Relaxed structures: NbSSe

Biaxial strain was applied to NbSSe in the (0001) plane. Positive strain is tensile. The atoms and the rest of the lattice relaxed, so that the only stress is the imposed one.

NbSSe (P3m1), relaxed in PBE+D3(BJ) (GPAW):
{"group": "P3m1", "cell": {"a": 3.357, "c": 23.654}, "sites": [["Nb", "1a", 0, 0, 0.1252], ["Nb", "1a", 0, 0, 0.3774], ["Nb", "1a", 0, 0, 0.6278], ["Nb", "1a", 0, 0, 0.8758], ["S", "1b", "1/3", "2/3", 0.06], ["S", "1b", "1/3", "2/3", 0.1901], ["S", "1b", "1/3", "2/3", 0.6917], ["S", "1c", "2/3", "1/3", 0.4414], ["Se", "1b", "1/3", "2/3", 0.5549], ["Se", "1c", "2/3", "1/3", 0.3044], ["Se", "1c", "2/3", "1/3", 0.8036], ["Se", "1c", "2/3", "1/3", 0.9477]]}

NbSSe (P3m1), +0.8% biaxial strain in the (0001) plane, relaxed in PBE+D3(BJ) (GPAW):
{"group": "P3m1", "cell": {"a": 3.384, "c": 23.581}, "sites": [["Nb", "1a", 0, 0, 0.1252], ["Nb", "1a", 0, 0, 0.3774], ["Nb", "1a", 0, 0, 0.6278], ["Nb", "1a", 0, 0, 0.8758], ["S", "1b", "1/3", "2/3", 0.0602], ["S", "1b", "1/3", "2/3", 0.1899], ["S", "1b", "1/3", "2/3", 0.6915], ["S", "1c", "2/3", "1/3", 0.4411], ["Se", "1b", "1/3", "2/3", 0.5551], ["Se", "1c", "2/3", "1/3", 0.3046], ["Se", "1c", "2/3", "1/3", 0.8038], ["Se", "1c", "2/3", "1/3", 0.9475]]}

NbSSe (P3m1), +1.6% biaxial strain in the (0001) plane, relaxed in PBE+D3(BJ) (GPAW):
{"group": "P3m1", "cell": {"a": 3.411, "c": 23.51}, "sites": [["Nb", "1a", 0, 0, 0.1253], ["Nb", "1a", 0, 0, 0.3774], ["Nb", "1a", 0, 0, 0.6277], ["Nb", "1a", 0, 0, 0.8758], ["S", "1b", "1/3", "2/3", 0.0605], ["S", "1b", "1/3", "2/3", 0.1899], ["S", "1b", "1/3", "2/3", 0.6912], ["S", "1c", "2/3", "1/3", 0.4409], ["Se", "1b", "1/3", "2/3", 0.5552], ["Se", "1c", "2/3", "1/3", 0.3047], ["Se", "1c", "2/3", "1/3", 0.8041], ["Se", "1c", "2/3", "1/3", 0.9473]]}

NbSSe (P3m1), +2.4% biaxial strain in the (0001) plane, relaxed in PBE+D3(BJ) (GPAW):
{"group": "P3m1", "cell": {"a": 3.438, "c": 23.44}, "sites": [["Nb", "1a", 0, 0, 0.1253], ["Nb", "1a", 0, 0, 0.3774], ["Nb", "1a", 0, 0, 0.6277], ["Nb", "1a", 0, 0, 0.8758], ["S", "1b", "1/3", "2/3", 0.0607], ["S", "1b", "1/3", "2/3", 0.1898], ["S", "1b", "1/3", "2/3", 0.691], ["S", "1c", "2/3", "1/3", 0.4406], ["Se", "1b", "1/3", "2/3", 0.5553], ["Se", "1c", "2/3", "1/3", 0.3049], ["Se", "1c", "2/3", "1/3", 0.8043], ["Se", "1c", "2/3", "1/3", 0.9471]]}

NbSSe (P3m1), +2.4% biaxial strain in the (0001) plane, other dimensions held, relaxed in PBE+D3(BJ) (GPAW):
{"group": "P3m1", "cell": {"a": 3.438, "c": 23.655}, "sites": [["Nb", "1a", 0, 0, 0.1251], ["Nb", "1a", 0, 0, 0.3775], ["Nb", "1a", 0, 0, 0.628], ["Nb", "1a", 0, 0, 0.8757], ["S", "1b", "1/3", "2/3", 0.061], ["S", "1b", "1/3", "2/3", 0.1891], ["S", "1b", "1/3", "2/3", 0.6907], ["S", "1c", "2/3", "1/3", 0.4402], ["Se", "1b", "1/3", "2/3", 0.556], ["Se", "1c", "2/3", "1/3", 0.3055], ["Se", "1c", "2/3", "1/3", 0.8047], ["Se", "1c", "2/3", "1/3", 0.9465]]}
